Computed properties of Ir5NiGe4 (Pm)

This crystal was derived from Co5NiGe4 (Pm; itself made from Co3Ge2 by substitution) by replacing Co by Ir.

PBEsol: plane-wave DFT (our DFT code), gave the structure
HSE06: hybrid DFT (our DFT code), relaxed for itself

Computing times, on virtual CPUs of a shared AMD EPYC server
Method | k-points | One run
PBEsol (our DFT code) | 7×9×5 | 1.8 min on 1 CPU
r2SCAN (VASP) | 7×9×5 | not given
HSE06 (our DFT code) | 7×9×5 | 2.2 min on 8 CPUs
One run is the wall time to compute the 10-atom cell from scratch, at fixed geometry with those k-points, plus any analysis of its bands, orbitals and charges, which differs between methods.

The properties listed below are for a state with no moment on Ni. HSE06 tends to make a metal's bands too wide and its moments too large, so a GGA is often nearer to measurement. The density of states is a broadened average over interpolated bands, and can be 20% or more from the value at the Fermi level itself.

data_Ir5NiGe4
_symmetry_space_group_name_H-M 'Pm'
_symmetry_Int_Tables_number 6
_cell_length_a 5.269
_cell_length_b 3.987
_cell_length_c 7.364
_cell_angle_alpha 90
_cell_angle_beta 93.01
_cell_angle_gamma 90
loop_
_atom_site_label
_atom_site_fract_x
_atom_site_fract_y
_atom_site_fract_z
Ir1 0.7924 0.5 0.8064
Ir2 0.5592 0 0.0109
Ir3 0.7468 0 0.3713
Ir4 0.2133 0 0.2865
Ir5 0.4335 0.5 0.5083
Ni1 0.2756 0.5 0.8536
Ge1 0.0271 0 0.9686
Ge2 0.5199 0 0.6806
Ge3 0.9777 0.5 0.5045
Ge4 0.4545 0.5 0.176

Property | PBEsol | HSE06
Formation energy (eV/atom) | −0.054 | −0.113
Volume per atom (Å³) | 15.45 | 15.48
Density of states at E_F (states/eV per atom) | 0.75 | 0.50

It has no band gap in PBEsol, and the states at the Fermi level are mainly Ir d. It has none in HSE06 either. The machine-learned potential SevenNet-l3i5 has no result, as it relaxes the crystal to another structure.